Relaxed structures: LaPd2Sb2

Films of LaPd2Sb2 with (100) faces were cut to different thicknesses. Each has the bulk's composition, and bare surfaces. Indices refer to the conventional cell of the ordered crystal (P4/nmm). The in-plane lattice was held at the bulk's, and all atoms relaxed.

LaPd2Sb2 (P4/nmm), relaxed in LDA (VASP):
{"group": "P4/nmm", "origin": 2, "cell": {"a": 4.619, "c": 10.246}, "sites": [["La", "2c", 0.25, 0.25, 0.2422], ["Pd", "2a", 0.25, 0.75, 0], ["Pd", "2c", 0.25, 0.25, 0.6238], ["Sb", "2b", 0.25, 0.75, 0.5], ["Sb", "2c", 0.25, 0.25, 0.8734]]}

The (100) surface of LaPd2Sb2 (P4/nmm), 4.6 Å film, relaxed in LDA (VASP):
10
Lattice="4.6187 0 0 0 10.2465 0 0 0 15.3094" pbc="T T F"
Sb 2.309 5.041 6.133
Sb 0 8.855 6.274
Pd 0 6.237 6.682
La 0 2.791 6.962
Pd 2.309 9.946 6.975
Pd 0 0.3 8.334
La 2.309 7.456 8.347
Pd 2.309 4.01 8.628
Sb 2.309 1.392 9.035
Sb 0 5.206 9.176

The (100) surface of LaPd2Sb2 (P4/nmm), 6.9 Å film, relaxed in LDA (VASP):
15
Lattice="4.6187 0 0 0 10.2465 0 0 0 17.6187" pbc="T T F"
Sb 2.309 4.976 6.186
Sb 0 8.906 6.433
Pd 0 6.291 6.511
La 0 2.649 6.742
Pd 2.309 10.06 6.91
Pd 0 0.046 8.809
Sb 2.309 1.522 8.809
Pd 2.309 4.135 8.809
Sb 0 5.245 8.809
La 2.309 7.714 8.809
Pd 2.309 10.06 10.709
La 0 2.649 10.877
Pd 0 6.291 11.107
Sb 0 8.906 11.186
Sb 2.309 4.976 11.433

The (100) surface of LaPd2Sb2 (P4/nmm), 9.2 Å film, relaxed in LDA (VASP):
20
Lattice="4.6187 0 0 0 10.2465 0 0 0 19.9281" pbc="T T F"
Sb 2.309 5.013 6.203
Sb 0 8.946 6.282
Pd 0 6.327 6.58
La 0 2.552 6.858
Pd 2.309 10.089 6.885
Pd 0 0.085 8.55
La 2.309 7.689 8.624
Pd 2.309 3.896 8.685
Sb 0 5.144 8.839
Sb 2.309 1.314 9.087
Sb 0 8.932 10.841
Sb 2.309 5.103 11.089
Pd 0 6.35 11.243
La 0 2.557 11.305
Pd 2.309 10.162 11.378
Pd 0 0.158 13.043
La 2.309 7.695 13.07
Pd 2.309 3.919 13.348
Sb 2.309 1.301 13.646
Sb 0 5.233 13.726
